Relaxed structures: InAl3N4

Hydrostatic pressure was applied to InAl3N4. The atoms and the lattice relaxed at each pressure.

InAl3N4 (P3m1), at 4 GPa, relaxed in r2SCAN (VASP):
{"group": "P3m1", "cell": {"a": 3.181, "c": 10.399}, "sites": [["Al", "1b", "1/3", "2/3", 0.0012], ["Al", "1c", "2/3", "1/3", 0.2357], ["Al", "1c", "2/3", "1/3", 0.766], ["In", "1b", "1/3", "2/3", 0.5031], ["N", "1b", "1/3", "2/3", 0.1813], ["N", "1b", "1/3", "2/3", 0.7124], ["N", "1c", "2/3", "1/3", 0.414], ["N", "1c", "2/3", "1/3", 0.9463]]}

InAl3N4 (P3m1), at 8 GPa, relaxed in r2SCAN (VASP):
{"group": "P3m1", "cell": {"a": 3.16, "c": 10.338}, "sites": [["Al", "1b", "1/3", "2/3", 0.0011], ["Al", "1c", "2/3", "1/3", 0.2355], ["Al", "1c", "2/3", "1/3", 0.766], ["In", "1b", "1/3", "2/3", 0.5036], ["N", "1b", "1/3", "2/3", 0.1812], ["N", "1b", "1/3", "2/3", 0.7126], ["N", "1c", "2/3", "1/3", 0.4138], ["N", "1c", "2/3", "1/3", 0.9463]]}

InAl3N4 (P3m1), at 16 GPa, relaxed in r2SCAN (VASP):
{"group": "P3m1", "cell": {"a": 3.123, "c": 10.229}, "sites": [["Al", "1b", "1/3", "2/3", 0.0009], ["Al", "1c", "2/3", "1/3", 0.2349], ["Al", "1c", "2/3", "1/3", 0.7661], ["In", "1b", "1/3", "2/3", 0.5044], ["N", "1b", "1/3", "2/3", 0.1811], ["N", "1b", "1/3", "2/3", 0.7129], ["N", "1c", "2/3", "1/3", 0.4133], ["N", "1c", "2/3", "1/3", 0.9464]]}

InAl3N4 (P3m1), at 16 GPa, relaxed in PBEsol (VASP):
{"group": "P3m1", "cell": {"a": 3.124, "c": 10.215}, "sites": [["Al", "1b", "1/3", "2/3", 0.0006], ["Al", "1c", "2/3", "1/3", 0.235], ["Al", "1c", "2/3", "1/3", 0.7655], ["In", "1b", "1/3", "2/3", 0.5046], ["N", "1b", "1/3", "2/3", 0.1814], ["N", "1b", "1/3", "2/3", 0.7125], ["N", "1c", "2/3", "1/3", 0.414], ["N", "1c", "2/3", "1/3", 0.9464]]}
